Monoclinic ScBi2S4Br from first principles

The starting structure is a calculated one, made by putting other elements into a structure from the Materials Project or the Crystallography Open Database and relaxing it with the learned potential PET-OMat.

How was it computed?
HSE06: hybrid DFT (our DFT code), gave the structure
r2SCAN: meta-GGA DFT (our DFT code), relaxed for itself
DD-PBE0+SOC: dielectric-dependent hybrid DFT (our DFT code), at the HSE06 geometry

Computing times, on virtual CPUs of a shared AMD EPYC server
Method | k-points | One run
HSE06 (our DFT code) | 4×4×4 | 59 s on 2 CPUs
r2SCAN (our DFT code) | 9×9×9 | 86 s on 2 CPUs
revTPSS (VASP) | 9×9×9 | not given
DD-PBE0+SOC (our DFT code) | 5×5×5 | 96 s on 12 CPUs
One run is the wall time to compute the 8-atom cell from scratch, at fixed geometry with those k-points, plus any analysis of its bands, orbitals and charges, which differs between methods. One run of DD-PBE0+SOC (our DFT code) leaves out the run for its permittivity. Semilocal runs correct the energies, forces and stresses of HSE06 (our DFT code) for a coarse k-mesh, and a single run's time leaves them out.

The formation energy's elemental references include the Br2 molecule and the S8 molecule. DD-PBE0 is a dielectric-dependent global hybrid on PBE, whose share of exact exchange is 1/ε∞. By the cell's electronic permittivity in r2SCAN, 1/ε∞ is 13.3%. The HSE06 k-mesh is coarse, which can put its gap about 0.05 eV off.

Where are the atoms?
data_ScBi2S4Br
_symmetry_space_group_name_H-M 'C2/m'
_symmetry_Int_Tables_number 12
_cell_length_a 12.694
_cell_length_b 3.83
_cell_length_c 9.662
_cell_angle_alpha 90
_cell_angle_beta 118.89
_cell_angle_gamma 90
loop_
_atom_site_label
_atom_site_fract_x
_atom_site_fract_y
_atom_site_fract_z
S1 0.1704 0 0.2891
S2 0.3865 0 0.0568
Sc1 0 0 0
Br1 0 0.5 0.5
Bi1 0.2082 0 0.7587

What does the calculation predict?
Band gap (eV): HSE06 gives 2.59, r2SCAN gives 2.16, DD-PBE0+SOC gives 2.04
Formation energy (eV/atom): HSE06 gives −1.018, r2SCAN gives −1.100
Volume per atom (Å³): HSE06 gives 25.71, r2SCAN gives 25.16
Harmonic-mean electron mass (m_e): r2SCAN gives 0.557

PBEsol in our DFT code disagrees on the harmonic-mean electron mass, giving 0.220 m_e. BEEF-vdW in the program VASP disagrees on the harmonic-mean electron mass, giving 0.348 m_e. Local-orbital LDA in the program CP2K has no result, as it relaxes the crystal to another structure.

What is known of its stability?
At 0 K, HSE06 finds no imaginary vibration at the zone centre.